Relaxed structures: ScNbB2

In ScNbB2, every B atom was replaced by C or P. Each began in the structure of ScNbB2, and the atoms and the lattice relaxed within its symmetry.

ScNbB2 (Pmc21), relaxed in PBEsol (VASP):
{"group": "Pmc2_1", "cell": {"a": 3.136, "b": 4.825, "c": 6.331}, "sites": [["B", "2a", 0, 0.3569, 0.0313], ["B", "2b", 0.5, 0.1736, 0.9749], ["Nb", "2b", 0.5, 0.381, 0.3198], ["Sc", "2a", 0, 0.1265, 0.674]]}

ScNbP2 (Pmc21), relaxed in PBEsol (VASP):
{"group": "Pmc2_1", "cell": {"a": 4.169, "b": 4.835, "c": 6.162}, "sites": [["Nb", "2b", 0.5, 0.3931, 0.3156], ["P", "2a", 0, 0.4105, 0.0429], ["P", "2b", 0.5, 0.102, 0.9574], ["Sc", "2a", 0, 0.0991, 0.6842]]}

ScNbC2 (Pmma), held on the lattice of ScNbB2, relaxed in r2SCAN (VASP):
{"group": "Pmma", "cell": {"a": 6.384, "b": 3.152, "c": 4.885}, "sites": [["C", "2c", 0, 0, 0.5], ["C", "2f", 0.25, 0.5, 0.0463], ["Nb", "2f", 0.25, 0.5, 0.4623], ["Sc", "2a", 0, 0, 0]]}

ScNbC2 (Pmma), held on the lattice of ScNbB2, relaxed in PBEsol (VASP):
{"group": "Pmma", "cell": {"a": 6.331, "b": 3.136, "c": 4.825}, "sites": [["C", "2c", 0, 0, 0.5], ["C", "2f", 0.25, 0.5, 0.0381], ["Nb", "2f", 0.25, 0.5, 0.4694], ["Sc", "2a", 0, 0, 0]]}
